Relaxed structures: In3GaAl4Sb8

One point defect at a time was put into In3GaAl4Sb8: In vacancy (site 3 of 3); Sb vacancy (site 1 of 8); Sb vacancy (site 3 of 8). The perfect cell has 32 atoms. Its lattice was held, and the atoms relaxed.

In3GaAl4Sb8 (Pm), relaxed in r2SCAN:
{"group": "Pm", "cell": {"a": 7.735, "b": 4.464, "c": 14.796, "beta": 100.1}, "sites": [["Al", "1a", 0.2472, 0, 0.7519], ["Al", "1a", 0.9994, 0, 0.9998], ["Al", "1b", 0.4998, 0.5, 0.0002], ["Al", "1b", 0.9987, 0.5, 0.4992], ["Ga", "1a", 0.7516, 0, 0.248], ["In", "1a", 0.5026, 0, 0.4999], ["In", "1b", 0.2489, 0.5, 0.2468], ["In", "1b", 0.7542, 0.5, 0.7536], ["Sb", "1a", 0.0491, 0, 0.1815], ["Sb", "1a", 0.3115, 0, 0.9388], ["Sb", "1a", 0.5519, 0, 0.6921], ["Sb", "1a", 0.8232, 0, 0.4334], ["Sb", "1b", 0.0721, 0.5, 0.6851], ["Sb", "1b", 0.3007, 0.5, 0.4381], ["Sb", "1b", 0.5738, 0.5, 0.1857], ["Sb", "1b", 0.8155, 0.5, 0.9459]]}

In3GaAl4Sb8 (Pm), relaxed in r2SCAN+D4:
{"group": "Pm", "cell": {"a": 7.706, "b": 4.448, "c": 14.741, "beta": 100.1}, "sites": [["Al", "1a", 0.247, 0, 0.752], ["Al", "1a", 0.9993, 0, 0.9997], ["Al", "1b", 0.4997, 0.5, 0.0002], ["Al", "1b", 0.9986, 0.5, 0.4992], ["Ga", "1a", 0.7515, 0, 0.2481], ["In", "1a", 0.5027, 0, 0.4999], ["In", "1b", 0.2491, 0.5, 0.2467], ["In", "1b", 0.7544, 0.5, 0.7536], ["Sb", "1a", 0.0489, 0, 0.1815], ["Sb", "1a", 0.3115, 0, 0.939], ["Sb", "1a", 0.5517, 0, 0.6921], ["Sb", "1a", 0.8233, 0, 0.4334], ["Sb", "1b", 0.0723, 0.5, 0.6851], ["Sb", "1b", 0.3006, 0.5, 0.438], ["Sb", "1b", 0.574, 0.5, 0.1857], ["Sb", "1b", 0.8154, 0.5, 0.9459]]}

A neutral In vacancy (site 3 of 3) in In3GaAl4Sb8 (Pm), 32-atom cell, relaxed in r2SCAN:
31
Lattice="-7.7347 4.4644 0.0043 -7.7347 -4.4644 0.0043 5.1484 0 14.5643" pbc="T T T"
Sb -7.85 -0.009 2.601
Sb -0.115 0.009 2.596
Sb -3.786 -2.232 2.692
Sb -3.778 2.232 2.681
In -6.455 -2.232 3.587
Ga -10.311 0 3.62
Ga -2.576 0 3.616
In -6.456 2.232 3.614
Sb -10.218 0.01 6.331
Sb -2.483 -0.01 6.326
Sb -6.531 -2.232 6.39
Sb -6.477 2.232 6.459
Al -1.276 -2.232 7.332
Al -1.296 2.232 7.288
In -5.109 -4.42 7.438
In -5.109 -0.044 7.438
Sb -1.214 -2.232 10.024
Sb -1.257 2.232 9.995
Sb -5.112 -0.327 10.258
Sb 2.622 0.327 10.253
Al -7.73 -0.014 10.938
Al 0.005 0.014 10.934
In -3.966 2.232 10.904
Sb -3.94 -2.232 13.495
Sb -7.782 -0.003 13.667
Sb -0.047 0.003 13.663
Sb -3.899 2.232 13.738
Al -2.649 -4.418 14.465
Al -6.45 -2.232 14.517
Al 1.257 -2.232 14.543
Al -2.649 -0.046 14.465

A neutral In vacancy (site 3 of 3) in In3GaAl4Sb8 (Pm), 32-atom cell, relaxed in PBEsol:
31
Lattice="-7.6967 4.4483 0.0045 -7.6967 -4.4483 0.0045 5.1226 0 14.4983" pbc="T T T"
Sb -7.815 -0.012 2.578
Sb -0.118 0.012 2.573
Sb -3.763 -2.224 2.675
Sb -3.765 2.224 2.66
In -6.418 -2.224 3.576
Ga -10.264 -0.003 3.609
Ga -2.568 0.003 3.605
In -6.428 2.224 3.611
Sb -10.167 0.015 6.307
Sb -2.471 -0.015 6.302
Sb -6.489 -2.224 6.375
Sb -6.441 2.224 6.46
Al -1.275 -2.224 7.338
Al -1.293 2.224 7.265
In -5.073 -4.402 7.444
In -5.073 -0.046 7.444
Sb -1.322 -2.224 10.028
Sb -1.242 2.224 9.96
Sb -5.032 -0.414 10.26
Sb 2.664 0.414 10.255
In -3.962 2.224 10.83
Al -7.673 0.009 10.865
Al 0.024 -0.009 10.861
Sb -3.94 -2.224 13.305
Sb -7.747 -0.006 13.591
Sb -0.05 0.006 13.586
Sb -3.881 2.224 13.662
Al -2.649 -4.378 14.372
Al -6.409 -2.224 14.437
Al -2.649 -0.071 14.372
Al 1.243 -2.224 14.464

A neutral In vacancy (site 3 of 3) in In3GaAl4Sb8 (Pm), 32-atom cell, relaxed in r2SCAN+D4:
31
Lattice="-7.7065 4.4478 0.0045 -7.7065 -4.4478 0.0045 5.1291 0 14.5098" pbc="T T T"
Sb -7.823 -0.012 2.589
Sb -0.116 0.012 2.584
Sb -3.77 -2.224 2.68
Sb -3.767 2.224 2.668
In -6.428 -2.224 3.575
Ga -10.275 -0.002 3.607
Ga -2.569 0.002 3.602
In -6.435 2.224 3.604
Sb -10.179 0.012 6.307
Sb -2.472 -0.012 6.302
Sb -6.505 -2.224 6.373
Sb -6.45 2.224 6.448
Al -1.272 -2.224 7.313
Al -1.293 2.224 7.263
In -5.085 -4.402 7.42
In -5.085 -0.046 7.42
Sb -1.238 -2.224 9.999
Sb -1.254 2.224 9.959
Sb -5.078 -0.358 10.236
Sb 2.629 0.358 10.232
Al -7.698 -0.011 10.891
Al 0.009 0.011 10.887
In -3.96 2.224 10.854
Sb -3.932 -2.224 13.414
Sb -7.755 -0.003 13.613
Sb -0.049 0.003 13.609
Sb -3.886 2.224 13.685
Al -2.643 -4.396 14.402
Al -2.643 -0.052 14.402
Al -6.427 -2.224 14.46
Al 1.249 -2.224 14.485

A neutral Sb vacancy (site 1 of 8) in In3GaAl4Sb8 (Pm), 32-atom cell, relaxed in r2SCAN:
31
Lattice="-7.7347 4.4644 0.0043 -7.7347 -4.4644 0.0043 5.1484 0 14.5643" pbc="T T T"
Al -11.464 -2.277 0.034
Al -11.464 2.277 0.034
Al -7.702 0 0.069
Al -15.185 0 0.433
Sb -3.834 -2.304 2.725
Sb -7.701 0 2.714
Sb -3.834 2.304 2.725
In -6.709 -2.705 3.186
In -6.709 2.705 3.186
Ga -10.189 0 3.636
Ga -3.138 0 3.834
Sb -6.622 -2.305 6.122
Sb -6.622 2.305 6.122
Sb -10.268 0 6.34
Sb -2.58 0 6.419
In -5.34 0 7.178
In 2.506 0 7.24
Al -9.027 -2.214 7.258
Al -9.027 2.214 7.258
Sb -1.159 -2.235 9.986
Sb -1.159 2.235 9.986
Sb -5.214 0 10.098
Sb 2.507 0 10.064
In -3.79 -2.264 11.03
Al -7.725 0 11.006
Al 0.012 0 10.983
In -3.79 2.264 11.03
Sb 0.037 0 13.709
Sb -7.588 0 13.761
Sb -3.707 -2.327 13.895
Sb -3.707 2.327 13.895

A neutral Sb vacancy (site 1 of 8) in In3GaAl4Sb8 (Pm), 32-atom cell, relaxed in PBEsol:
31
Lattice="-7.6967 4.4483 0.0045 -7.6967 -4.4483 0.0045 5.1226 0 14.4983" pbc="T T T"
Al -11.399 -2.27 0.035
Al -11.399 2.27 0.035
Al -7.675 0 0.085
Al -15.096 0 0.507
Sb -3.829 -2.307 2.718
Sb -7.632 0 2.73
Sb -3.829 2.307 2.718
In -6.703 -2.734 3.114
In -6.703 2.734 3.114
Ga -10.127 0 3.611
Ga -3.136 0 3.814
Sb -6.59 -2.303 6.045
Sb -6.59 2.303 6.045
Sb -10.219 0 6.306
Sb -2.571 0 6.396
In -5.324 0 7.137
Al -8.972 -2.206 7.223
In 2.495 0 7.2
Al -8.972 2.206 7.223
Sb -1.151 -2.228 9.94
Sb -1.151 2.228 9.94
Sb -5.195 0 10.047
Sb 2.49 0 10.011
In -3.763 -2.255 10.993
Al -7.691 0 10.982
Al 0.009 0 10.953
In -3.763 2.255 10.993
Sb -7.551 0 13.72
Sb 0.029 0 13.663
Sb -3.676 -2.337 13.843
Sb -3.676 2.337 13.843

A neutral Sb vacancy (site 1 of 8) in In3GaAl4Sb8 (Pm), 32-atom cell, relaxed in r2SCAN+D4:
31
Lattice="-7.7065 4.4478 0.0045 -7.7065 -4.4478 0.0045 5.1291 0 14.5098" pbc="T T T"
Al -11.421 -2.269 0.032
Al -11.421 2.269 0.032
Al -7.676 0 0.069
Al -15.124 0 0.467
Sb -3.82 -2.298 2.715
Sb -7.668 0 2.707
Sb -3.82 2.298 2.715
In -6.689 -2.7 3.159
In -6.689 2.7 3.159
Ga -10.149 0 3.624
Ga -3.131 0 3.82
Sb -6.6 -2.299 6.087
Sb -6.6 2.299 6.087
Sb -10.232 0 6.317
Sb -2.57 0 6.396
In -5.324 0 7.145
Al -8.995 -2.205 7.231
In 2.496 0 7.213
Al -8.995 2.205 7.231
Sb -1.153 -2.227 9.947
Sb -1.153 2.227 9.947
Sb 2.497 0 10.026
Sb -5.197 0 10.058
Al 0.01 0 10.944
In -3.775 -2.256 10.992
Al -7.7 0 10.971
In -3.775 2.256 10.992
Sb -7.564 0 13.716
Sb 0.035 0 13.659
Sb -3.69 -2.327 13.85
Sb -3.69 2.327 13.85

A neutral Sb vacancy (site 3 of 8) in In3GaAl4Sb8 (Pm), 32-atom cell, relaxed in r2SCAN:
31
Lattice="-7.7347 4.4644 0.0043 -7.7347 -4.4644 0.0043 5.1484 0 14.5643" pbc="T T T"
Sb -0.079 0 2.618
Sb -3.749 -2.231 2.701
Sb -7.811 0 2.69
Sb -3.749 2.231 2.701
Ga -2.535 0 3.633
In -6.406 -2.273 3.666
Ga -10.296 0 3.67
In -6.406 2.273 3.666
Sb -2.483 0 6.331
Sb -10.123 0 6.398
Sb -6.352 -2.424 6.51
Sb -6.352 2.424 6.51
Al -8.9 -2.268 7.225
Al -8.9 2.268 7.225
In -5.192 0 7.263
In -12.56 0 8.019
Sb -1.227 -2.287 9.941
Sb -1.227 2.287 9.941
Sb -5.179 0 10.075
In -4.044 -2.575 10.632
In -4.044 2.575 10.632
Al -7.684 0 10.954
Al -0.591 0 11.113
Sb -3.937 -2.286 13.571
Sb -3.937 2.286 13.571
Sb -7.787 0 13.671
Sb -0.076 0 13.733
Al -2.716 0 14.496
Al 5.087 0 14.515
Al -6.459 -2.211 14.554
Al -6.459 2.211 14.554

A neutral Sb vacancy (site 3 of 8) in In3GaAl4Sb8 (Pm), 32-atom cell, relaxed in PBEsol:
31
Lattice="-7.6967 4.4483 0.0045 -7.6967 -4.4483 0.0045 5.1226 0 14.4983" pbc="T T T"
Sb -0.085 0 2.607
Sb -3.728 -2.222 2.686
Sb -7.78 0 2.679
Sb -3.728 2.222 2.686
Ga -2.525 0 3.633
In -6.368 -2.263 3.656
Ga -10.251 0 3.668
In -6.368 2.263 3.656
Sb -2.504 0 6.314
Sb -10.079 0 6.379
Sb -6.312 -2.451 6.486
Sb -6.312 2.451 6.486
Al -8.856 -2.268 7.194
In -5.202 0 7.243
Al -8.856 2.268 7.194
In -12.47 0 8.043
Sb -1.226 -2.287 9.897
Sb -1.226 2.287 9.897
Sb -5.119 0 10.044
In -4.037 -2.595 10.558
In -4.037 2.595 10.558
Al -7.628 0 10.898
Al -0.577 0 11.056
Sb -3.917 -2.277 13.482
Sb -3.917 2.277 13.482
Sb -7.751 0 13.607
Sb -0.075 0 13.678
Al -2.709 0 14.419
Al 5.056 0 14.438
Al -6.423 -2.202 14.479
Al -6.423 2.202 14.479

A neutral Sb vacancy (site 3 of 8) in In3GaAl4Sb8 (Pm), 32-atom cell, relaxed in r2SCAN+D4:
31
Lattice="-7.7065 4.4478 0.0045 -7.7065 -4.4478 0.0045 5.1291 0 14.5098" pbc="T T T"
Sb -0.08 0 2.608
Sb -3.735 -2.223 2.691
Sb -7.783 0 2.679
Sb -3.735 2.223 2.691
Ga -2.527 0 3.621
In -6.382 -2.265 3.654
Ga -10.261 0 3.658
In -6.382 2.265 3.654
Sb -2.477 0 6.308
Sb -10.089 0 6.375
Sb -6.326 -2.421 6.489
Sb -6.326 2.421 6.489
Al -8.868 -2.261 7.198
In -5.176 0 7.238
Al -8.868 2.261 7.198
In -12.512 0 8.003
Sb -1.225 -2.281 9.904
Sb -1.225 2.281 9.904
Sb -5.152 0 10.042
In -4.036 -2.579 10.588
In -4.036 2.579 10.588
Al -7.652 0 10.914
Al -0.585 0 11.069
Sb -3.924 -2.278 13.515
Sb -3.924 2.278 13.515
Sb -7.759 0 13.621
Sb -0.073 0 13.682
Al -2.707 0 14.437
Al -6.435 -2.203 14.5
Al 5.068 0 14.459
Al -6.435 2.203 14.5
